Relaxed structures: Fe2SSe

Sheets with different numbers of (100) layers were taken from layered Fe2SSe, stacked as in the bulk. Indices refer to the conventional cell of the ordered crystal (P21/m). On the tetragonal axes of the simpler crystal in which S and Se aren't told apart, (100) is of the type {001}. Each sheet stands free in vacuum, and its atoms and in-plane lattice relaxed.

A sheet of Fe2SSe (P21/m), 1 layer, relaxed in rVV10 (doubtful):
8
Lattice="7.2857 0 0 0 3.6495 0 0 0 15.828" pbc="T T F"
Se 4.543 2.737 6.479
S 0.918 2.737 6.705
Fe 0.894 0.912 7.913
Fe 4.573 0.912 7.909
Fe 2.713 2.737 7.918
Fe 6.392 2.737 7.915
S 6.367 0.912 9.123
Se 2.743 0.912 9.349

A sheet of Fe2SSe (P21/m), 2 layers, relaxed in rVV10 (doubtful):
16
Lattice="7.2905 0 0 0 3.6526 0 0 0 21.1315" pbc="T T F"
Se 4.543 2.739 6.462
S 0.905 2.739 6.686
Fe 0.882 0.913 7.892
Fe 4.57 0.913 7.891
Fe 2.705 2.739 7.889
Fe 6.388 2.739 7.904
S 6.365 0.913 9.109
Se 2.731 0.913 9.316
Se 4.699 2.739 11.816
S 1.065 2.739 12.022
Fe 1.043 0.913 13.227
Fe 4.725 0.913 13.243
Fe 2.86 2.739 13.241
Fe 6.549 2.739 13.24
S 6.526 0.913 14.446
Se 2.887 0.913 14.669

A sheet of Fe2SSe (P21/m), 3 layers, relaxed in rVV10 (doubtful):
24
Lattice="7.2954 0 0 0 3.6555 0 0 0 26.435" pbc="T T F"
Se 4.459 2.742 6.468
S 0.82 2.742 6.692
Fe 0.797 0.914 7.897
Fe 4.487 0.914 7.895
Fe 2.622 2.742 7.895
Fe 6.306 2.742 7.908
S 6.284 0.914 9.11
Se 2.649 0.914 9.32
Se 4.698 2.742 11.798
S 1.052 2.742 12.006
Fe 1.032 0.914 13.208
Fe 4.722 0.914 13.222
Fe 2.854 2.742 13.213
Fe 6.544 2.742 13.227
S 6.524 0.914 14.429
Se 2.878 0.914 14.637
Se 4.927 2.742 17.115
S 1.291 2.742 17.325
Fe 1.269 0.914 18.527
Fe 4.954 0.914 18.54
Fe 3.089 2.742 18.54
Fe 6.778 2.742 18.538
S 6.756 0.914 19.743
Se 3.116 0.914 19.967
